Computed properties of BaCaOS (R3m)

This crystal was built from BaSrOS (R3m; itself made from BaO by substitution) by replacing Sr by Ca.

How was it computed?
Structure relaxed by PBE in the program VASP. Also run on that structure: the hybrid HSE06@PBE (GPAW). Relaxed separately: the machine-learned potential SevenNet-l3i5+D3(BJ).

Computing times, on virtual CPUs of a shared server
Method | k-points | One run
PBE (VASP) | 8×8×8 | not given
revTPSS (VASP) | 8×8×8 | not given
HSE06@PBE (GPAW) | 5×5×5 | 6.6 min on 4 CPUs
SevenNet-l3i5+D3(BJ) | n/a | under 1 s on 1 CPU
One run is the wall time to compute the 4-atom cell from scratch, at fixed geometry with those k-points, plus any analysis of its bands, orbitals and charges, which differs between methods.

A machine-learned potential finds that this structure, once disturbed, distorts and gains at least 15 meV per atom. The HSE06@PBE k-mesh misses a band edge, which was reached by a step of 0.25 eV along the PBE bands. The formation energy's elemental references include the S8 molecule.

What does the calculation predict?
Property | Method and value
Band gap (eV) | PBE gives 2.22, HSE06@PBE gives 3.37
Formation energy (eV/atom) | PBE gives −2.253, SevenNet-l3i5+D3(BJ) gives −2.414
Volume per atom (Å³) | PBE gives 22.88, SevenNet-l3i5+D3(BJ) gives 21.90
Mean static permittivity | PBE gives 22.4
Harmonic-mean electron mass (m_e) | PBE gives 0.517

In PBE the gap is indirect; the valence edge is mainly S p and O p; the conduction edge is mainly Ba d and Ca d.

What is known of its stability?
At 0 K, PBE finds it unstable against strain.

Where are the atoms?
data_BaCaOS
_symmetry_space_group_name_H-M 'R3m'
_symmetry_Int_Tables_number 160
_cell_length_a 3.992
_cell_length_b 3.992
_cell_length_c 19.893
_cell_angle_alpha 90
_cell_angle_beta 90
_cell_angle_gamma 120
loop_
_atom_site_label
_atom_site_fract_x
_atom_site_fract_y
_atom_site_fract_z
O1 0 0 0.2456
S1 0 0 0.7613
Ca1 0 0 0.5067
Ba1 0 0 0.9864